Relaxed structures: TiO2

In TiO2, one Ti atom in 8 was replaced by Li or Cr. All runs used one cell of 24 atoms, in which the atoms and the lattice relaxed.

Li substituting for Ti in TiO2 (Pnma), 1 in 8, spin-polarized, relaxed in HSE06:
24
Lattice="-0.0919 2.968 4.9117 -0.0919 -2.968 4.9117 9.7445 0 -0.1764" pbc="T T T"
O 5.232 -0.713 1.421
O 2.762 0.742 1.529
Ti 6.069 0.742 2.296
Ti 3.461 -0.703 2.49
O 7.012 -0.742 3.246
O 4.506 0.742 3.351
O 2.176 -0.669 3.859
O 9.364 0.742 3.946
O 2.176 2.153 3.859
O 9.176 -2.226 4.114
Ti 8.137 -0.811 4.715
Ti 8.137 2.295 4.715
Li 1.494 -2.226 4.775
Ti 1.584 0.742 4.815
O 7.367 -2.226 5.739
O 7.328 0.742 5.66
O 0.14 -0.305 5.873
O 0.14 1.789 5.873
O 5.14 -0.771 6.332
O 2.662 0.742 6.343
Ti 5.985 0.742 7.084
Ti 3.37 -0.781 7.401
O 6.92 -0.742 8.157
O 4.391 0.742 8.171

Li substituting for Ti in TiO2 (Pnma), 1 in 8, spin-polarized, relaxed in PBEsol:
24
Lattice="-0.1039 2.9664 4.915 -0.1039 -2.9664 4.915 9.7215 0 -0.2011" pbc="T T T"
O 5.228 -0.712 1.416
O 2.76 0.742 1.472
Ti 6.046 0.742 2.337
Ti 3.44 -0.703 2.455
O 6.975 -0.738 3.284
O 4.467 0.742 3.36
O 2.135 -0.676 3.799
O 2.135 2.159 3.799
O 9.311 0.742 3.884
O 9.131 -2.225 4.07
Li 1.432 -2.225 4.757
Ti 8.114 -0.808 4.766
Ti 1.561 0.742 4.783
Ti 8.114 2.291 4.766
O 7.335 0.742 5.711
O 7.369 -2.225 5.795
O 0.161 -0.366 5.792
O 0.161 1.849 5.792
O 5.125 -0.771 6.331
O 2.658 0.742 6.297
Ti 5.948 0.742 7.128
Ti 3.336 -0.78 7.37
O 6.871 -0.745 8.199
O 4.349 0.742 8.183

Li substituting for Ti in TiO2 (Pnma), 1 in 8, spin-polarized, relaxed in r2SCAN:
24
Lattice="-0.1027 2.9775 4.8735 -0.1027 -2.9775 4.8735 9.7896 0 -0.1956" pbc="T T T"
O 5.269 -0.713 1.391
O 2.788 0.744 1.446
Ti 6.084 0.744 2.308
Ti 3.467 -0.707 2.429
O 7.013 -0.744 3.265
O 4.496 0.744 3.331
O 2.142 -0.678 3.762
O 2.142 2.167 3.762
O 9.38 0.744 3.874
O 9.204 -2.233 4.044
Li 1.45 -2.233 4.7
Ti 8.179 -0.813 4.717
Ti 1.564 0.744 4.733
Ti 8.179 2.302 4.717
O 7.39 0.744 5.666
O 7.435 -2.233 5.755
O 0.165 -0.346 5.808
O 0.165 1.835 5.808
O 2.686 0.744 6.231
O 5.166 -0.775 6.265
Ti 5.993 0.744 7.052
Ti 3.365 -0.782 7.302
O 6.911 -0.745 8.139
O 4.377 0.744 8.111

Li substituting for Ti in TiO2 (Pnma), 1 in 8, spin-polarized, relaxed in r2SCAN+rVV10:
24
Lattice="-0.1114 2.9738 4.7626 -0.1114 -2.9738 4.7626 9.799 0 -0.2087" pbc="T T T"
O 5.312 -0.71 1.349
O 2.835 0.743 1.266
Ti 3.468 -0.708 2.268
Ti 6.073 0.743 2.329
O 6.957 -0.746 3.308
O 4.435 0.743 3.251
O 2.066 -0.683 3.526
O 2.066 2.169 3.526
O 9.345 0.743 3.774
O 9.187 -2.23 3.957
Li 1.41 -2.23 4.482
Ti 1.533 0.743 4.509
Ti 8.199 -0.812 4.694
Ti 8.199 2.299 4.694
O 0.216 -0.344 5.701
O 7.451 0.743 5.657
O 0.216 1.831 5.701
O 7.508 -2.23 5.76
O 2.742 0.743 5.943
O 5.201 -0.777 6.112
Ti 3.356 -0.779 7.03
Ti 5.978 0.743 6.966
O 4.318 0.743 7.921
O 6.846 -0.741 8.07

Cr substituting for Ti in TiO2 (Pnma), 1 in 8, spin-polarized, relaxed in HSE06:
24
Lattice="-0.0308 2.9514 4.8667 -0.0308 -2.9514 4.8667 9.3939 0 -0.0601" pbc="T T T"
O 4.987 -0.741 1.429
O 2.47 0.738 1.627
Ti 5.973 0.738 2.097
Ti 3.369 -0.751 2.705
O 6.844 -0.742 3.133
O 4.336 0.738 3.363
O 9.043 0.738 3.836
O 9.11 -2.214 3.879
O 2.118 -0.77 4.103
O 2.118 2.245 4.103
Ti 8.089 -0.735 4.562
Ti 8.089 2.21 4.562
Cr 1.295 -2.214 5.084
Ti 1.236 0.738 5.156
O 7.193 -2.214 5.561
O 7.217 0.738 5.578
O 0.297 -0.743 5.831
O 0.297 2.219 5.831
O 4.957 -0.735 6.296
O 2.513 0.738 6.535
Ti 5.948 0.738 6.983
Ti 3.338 -0.725 7.571
O 6.814 -0.733 8
O 4.334 0.738 8.255

Cr substituting for Ti in TiO2 (Pnma), 1 in 8, spin-polarized, relaxed in PBEsol:
24
Lattice="-0.023 2.9398 4.8541 -0.023 -2.9398 4.8541 9.4045 0 -0.0449" pbc="T T T"
O 4.975 -0.738 1.404
O 2.467 0.735 1.662
Ti 5.979 0.735 2.066
Ti 3.387 -0.745 2.736
O 6.86 -0.737 3.106
O 4.367 0.735 3.39
O 9.091 0.735 3.811
O 9.151 -2.205 3.854
O 2.13 -0.782 4.13
O 2.13 2.252 4.13
Ti 8.113 -0.731 4.522
Ti 8.113 2.201 4.522
Cr 1.302 -2.205 5.106
Ti 1.23 0.735 5.197
O 7.204 -2.205 5.524
O 7.232 0.735 5.544
O 0.28 -0.747 5.847
O 0.28 2.216 5.847
O 4.952 -0.732 6.258
O 2.528 0.735 6.546
Ti 5.955 0.735 6.941
Ti 3.364 -0.724 7.591
O 6.837 -0.733 7.96
O 4.376 0.735 8.265

Cr substituting for Ti in TiO2 (Pnma), 1 in 8, spin-polarized, relaxed in r2SCAN:
24
Lattice="-0.0266 2.9555 4.8602 -0.0266 -2.9555 4.8602 9.3743 0 -0.0521" pbc="T T T"
O 4.921 -0.742 1.391
O 2.435 0.739 1.749
Ti 5.953 0.739 1.988
Ti 3.378 -0.751 2.817
O 6.872 -0.741 3.01
O 4.39 0.739 3.404
O 9.148 -2.217 3.837
O 9.091 0.739 3.8
O 2.155 -0.769 4.226
O 2.155 2.246 4.226
Ti 8.086 -0.737 4.444
Ti 8.086 2.215 4.444
Cr 1.29 -2.217 5.187
Ti 1.218 0.739 5.275
O 7.143 -2.217 5.433
O 7.166 0.739 5.45
O 0.24 -0.75 5.866
O 0.24 2.228 5.866
O 4.895 -0.736 6.251
O 2.472 0.739 6.659
Ti 5.929 0.739 6.862
Ti 3.352 -0.727 7.678
O 6.845 -0.736 7.87
O 4.393 0.739 8.288

Cr substituting for Ti in TiO2 (Pnma), 1 in 8, spin-polarized, relaxed in r2SCAN+rVV10:
24
Lattice="-0.0228 2.9488 4.8187 -0.0228 -2.9488 4.8187 9.2818 0 -0.0448" pbc="T T T"
O 4.823 -0.74 1.354
O 2.383 0.737 1.832
Ti 5.883 0.737 1.904
Ti 3.361 -0.749 2.868
O 6.838 -0.739 2.89
O 4.401 0.737 3.408
O 9.06 0.737 3.746
O 9.111 -2.212 3.779
O 2.169 -0.762 4.292
Ti 8.023 -0.737 4.336
O 2.169 2.237 4.292
Ti 8.023 2.211 4.336
Cr 1.269 -2.212 5.219
O 7.045 -2.212 5.291
Ti 1.195 0.737 5.306
O 7.067 0.737 5.308
O 0.188 -0.753 5.846
O 0.188 2.228 5.846
O 4.8 -0.734 6.173
O 2.415 0.737 6.708
Ti 5.862 0.737 6.734
Ti 3.338 -0.726 7.687
O 6.815 -0.736 7.708
O 4.406 0.737 8.247
